Relaxed structures: Mg2Au9Ag

In Mg2Au9Ag, one Mg atom in 4 was replaced by Cd or Pb. All runs used one cell of 24 atoms, in which the atoms and the lattice relaxed.

Mg2Au9Ag (P4/mmm), relaxed in r2SCAN:
{"group": "P4/mmm", "cell": {"a": 4.111, "c": 12.299}, "sites": [["Ag", "1a", 0, 0, 0], ["Au", "1c", 0.5, 0.5, 0], ["Au", "2e", 0, 0.5, 0.5], ["Au", "2h", 0.5, 0.5, 0.3342], ["Au", "4i", 0, 0.5, 0.1691], ["Mg", "2g", 0, 0, 0.3315]]}

Mg2Au9Ag (P4/mmm), relaxed in PBEsol:
{"group": "P4/mmm", "cell": {"a": 4.072, "c": 12.219}, "sites": [["Ag", "1a", 0, 0, 0], ["Au", "1c", 0.5, 0.5, 0], ["Au", "2e", 0, 0.5, 0.5], ["Au", "2h", 0.5, 0.5, 0.3336], ["Au", "4i", 0, 0.5, 0.1681], ["Mg", "2g", 0, 0, 0.3312]]}

Mg2Au9Ag (P4/mmm), relaxed in r2SCAN+rVV10:
{"group": "P4/mmm", "cell": {"a": 4.087, "c": 12.243}, "sites": [["Ag", "1a", 0, 0, 0], ["Au", "1c", 0.5, 0.5, 0], ["Au", "2e", 0, 0.5, 0.5], ["Au", "2h", 0.5, 0.5, 0.334], ["Au", "4i", 0, 0.5, 0.1689], ["Mg", "2g", 0, 0, 0.3315]]}

Mg2Au9Ag (P4/mmm), relaxed in HSE06:
{"group": "P4/mmm", "cell": {"a": 4.118, "c": 12.328}, "sites": [["Ag", "1a", 0, 0, 0], ["Au", "1c", 0.5, 0.5, 0], ["Au", "2e", 0, 0.5, 0.5], ["Au", "2h", 0.5, 0.5, 0.3341], ["Au", "4i", 0, 0.5, 0.169], ["Mg", "2g", 0, 0, 0.3313]]}

Mg2Au9Ag (P4/mmm), relaxed in HSEsol:
{"group": "P4/mmm", "cell": {"a": 4.068, "c": 12.215}, "sites": [["Ag", "1a", 0, 0, 0], ["Au", "1c", 0.5, 0.5, 0], ["Au", "2e", 0, 0.5, 0.5], ["Au", "2h", 0.5, 0.5, 0.3338], ["Au", "4i", 0, 0.5, 0.1683], ["Mg", "2g", 0, 0, 0.3312]]}

Cd substituting for Mg in Mg2Au9Ag (P4/mmm), 1 in 4, relaxed in r2SCAN:
{"group": "I4mm", "cell": {"a": 5.83, "c": 24.647}, "sites": [["Ag", "2a", 0, 0, 0], ["Ag", "2a", 0, 0, 0.4992], ["Au", "4b", 0, 0.5, 0.1671], ["Au", "4b", 0, 0.5, 0.3335], ["Au", "4b", 0, 0.5, 0.4994], ["Au", "8c", 0.2474, 0.2474, 0.5833], ["Au", "8c", 0.2479, 0.2479, 0.7512], ["Au", "8c", 0.2497, 0.2497, 0.9155], ["Cd", "2a", 0, 0, 0.1659], ["Mg", "2a", 0, 0, 0.3347], ["Mg", "2a", 0, 0, 0.6658], ["Mg", "2a", 0, 0, 0.8344]]}

Cd substituting for Mg in Mg2Au9Ag (P4/mmm), 1 in 4, relaxed in PBEsol:
{"group": "I4mm", "cell": {"a": 5.77, "c": 24.496}, "sites": [["Ag", "2a", 0, 0, 0.4994], ["Ag", "2a", 0, 0, 0], ["Au", "4b", 0, 0.5, 0.1669], ["Au", "4b", 0, 0.5, 0.3337], ["Au", "4b", 0, 0.5, 0.4995], ["Au", "8c", 0.248, 0.248, 0.583], ["Au", "8c", 0.2483, 0.2483, 0.751], ["Au", "8c", 0.2498, 0.2498, 0.916], ["Cd", "2a", 0, 0, 0.1658], ["Mg", "2a", 0, 0, 0.3347], ["Mg", "2a", 0, 0, 0.6656], ["Mg", "2a", 0, 0, 0.8345]]}

Cd substituting for Mg in Mg2Au9Ag (P4/mmm), 1 in 4, relaxed in r2SCAN+rVV10:
{"group": "I4mm", "cell": {"a": 5.792, "c": 24.55}, "sites": [["Ag", "2a", 0, 0, 0], ["Ag", "2a", 0, 0, 0.4992], ["Au", "4b", 0, 0.5, 0.167], ["Au", "4b", 0, 0.5, 0.3335], ["Au", "4b", 0, 0.5, 0.4994], ["Au", "8c", 0.2476, 0.2476, 0.5832], ["Au", "8c", 0.2481, 0.2481, 0.7512], ["Au", "8c", 0.2497, 0.2497, 0.9156], ["Cd", "2a", 0, 0, 0.1659], ["Mg", "2a", 0, 0, 0.3346], ["Mg", "2a", 0, 0, 0.6658], ["Mg", "2a", 0, 0, 0.8344]]}

Cd substituting for Mg in Mg2Au9Ag (P4/mmm), 1 in 4, relaxed in HSE06:
{"group": "I4mm", "cell": {"a": 5.836, "c": 24.733}, "sites": [["Ag", "2a", 0, 0, 0.4993], ["Ag", "2a", 0, 0, 0.9999], ["Au", "4b", 0, 0.5, 0.1671], ["Au", "4b", 0, 0.5, 0.3335], ["Au", "4b", 0, 0.5, 0.4994], ["Au", "8c", 0.2476, 0.2476, 0.5833], ["Au", "8c", 0.248, 0.248, 0.7512], ["Au", "8c", 0.2497, 0.2497, 0.9155], ["Cd", "2a", 0, 0, 0.1659], ["Mg", "2a", 0, 0, 0.3347], ["Mg", "2a", 0, 0, 0.6657], ["Mg", "2a", 0, 0, 0.8345]]}

Cd substituting for Mg in Mg2Au9Ag (P4/mmm), 1 in 4, relaxed in HSEsol:
{"group": "I4mm", "cell": {"a": 5.765, "c": 24.49}, "sites": [["Ag", "2a", 0, 0, 0.4995], ["Ag", "2a", 0, 0, 0.9999], ["Au", "4b", 0, 0.5, 0.1669], ["Au", "4b", 0, 0.5, 0.3336], ["Au", "4b", 0, 0.5, 0.4995], ["Au", "8c", 0.248, 0.248, 0.5831], ["Au", "8c", 0.2483, 0.2483, 0.7511], ["Au", "8c", 0.2498, 0.2498, 0.9159], ["Cd", "2a", 0, 0, 0.1658], ["Mg", "2a", 0, 0, 0.3348], ["Mg", "2a", 0, 0, 0.6656], ["Mg", "2a", 0, 0, 0.8345]]}

Pb substituting for Mg in Mg2Au9Ag (P4/mmm), 1 in 4, relaxed in r2SCAN:
{"group": "I4mm", "cell": {"a": 5.907, "c": 24.579}, "sites": [["Ag", "2a", 0, 0, 0.0003], ["Ag", "2a", 0, 0, 0.4962], ["Au", "4b", 0, 0.5, 0.1675], ["Au", "4b", 0, 0.5, 0.3347], ["Au", "4b", 0, 0.5, 0.4982], ["Au", "8c", 0.2418, 0.2418, 0.5806], ["Au", "8c", 0.2428, 0.2428, 0.754], ["Au", "8c", 0.249, 0.249, 0.9155], ["Mg", "2a", 0, 0, 0.3352], ["Mg", "2a", 0, 0, 0.6658], ["Mg", "2a", 0, 0, 0.8362], ["Pb", "2a", 0, 0, 0.1652]]}

Pb substituting for Mg in Mg2Au9Ag (P4/mmm), 1 in 4, relaxed in PBEsol:
{"group": "I4mm", "cell": {"a": 5.846, "c": 24.377}, "sites": [["Ag", "2a", 0, 0, 0.0001], ["Ag", "2a", 0, 0, 0.4967], ["Au", "4b", 0, 0.5, 0.1672], ["Au", "4b", 0, 0.5, 0.3348], ["Au", "4b", 0, 0.5, 0.4983], ["Au", "8c", 0.243, 0.243, 0.5805], ["Au", "8c", 0.2437, 0.2437, 0.7535], ["Au", "8c", 0.2492, 0.2492, 0.916], ["Mg", "2a", 0, 0, 0.3351], ["Mg", "2a", 0, 0, 0.6657], ["Mg", "2a", 0, 0, 0.8362], ["Pb", "2a", 0, 0, 0.1653]]}

Pb substituting for Mg in Mg2Au9Ag (P4/mmm), 1 in 4, relaxed in r2SCAN+rVV10:
{"group": "I4mm", "cell": {"a": 5.869, "c": 24.458}, "sites": [["Ag", "2a", 0, 0, 0.0003], ["Ag", "2a", 0, 0, 0.4965], ["Au", "4b", 0, 0.5, 0.1674], ["Au", "4b", 0, 0.5, 0.3347], ["Au", "4b", 0, 0.5, 0.4982], ["Au", "8c", 0.2424, 0.2424, 0.5807], ["Au", "8c", 0.2432, 0.2432, 0.7538], ["Au", "8c", 0.2491, 0.2491, 0.9156], ["Mg", "2a", 0, 0, 0.3352], ["Mg", "2a", 0, 0, 0.6658], ["Mg", "2a", 0, 0, 0.8362], ["Pb", "2a", 0, 0, 0.1653]]}

Pb substituting for Mg in Mg2Au9Ag (P4/mmm), 1 in 4, relaxed in HSE06:
{"group": "I4mm", "cell": {"a": 5.913, "c": 24.617}, "sites": [["Ag", "2a", 0, 0, 0.4969], ["Ag", "2a", 0, 0, 0.9999], ["Au", "4b", 0, 0.5, 0.1675], ["Au", "4b", 0, 0.5, 0.3345], ["Au", "4b", 0, 0.5, 0.4983], ["Au", "8c", 0.2428, 0.2428, 0.581], ["Au", "8c", 0.2433, 0.2433, 0.7536], ["Au", "8c", 0.2493, 0.2493, 0.9155], ["Mg", "2a", 0, 0, 0.3353], ["Mg", "2a", 0, 0, 0.6657], ["Mg", "2a", 0, 0, 0.8361], ["Pb", "2a", 0, 0, 0.1655]]}

Pb substituting for Mg in Mg2Au9Ag (P4/mmm), 1 in 4, relaxed in HSEsol:
{"group": "I4mm", "cell": {"a": 5.841, "c": 24.354}, "sites": [["Ag", "2a", 0, 0, 0.4972], ["Ag", "2a", 0, 0, 0.9999], ["Au", "4b", 0, 0.5, 0.1674], ["Au", "4b", 0, 0.5, 0.3345], ["Au", "4b", 0, 0.5, 0.4983], ["Au", "8c", 0.2436, 0.2436, 0.5809], ["Au", "8c", 0.2438, 0.2438, 0.7533], ["Au", "8c", 0.2493, 0.2493, 0.9158], ["Mg", "2a", 0, 0, 0.3353], ["Mg", "2a", 0, 0, 0.6656], ["Mg", "2a", 0, 0, 0.8361], ["Pb", "2a", 0, 0, 0.1654]]}
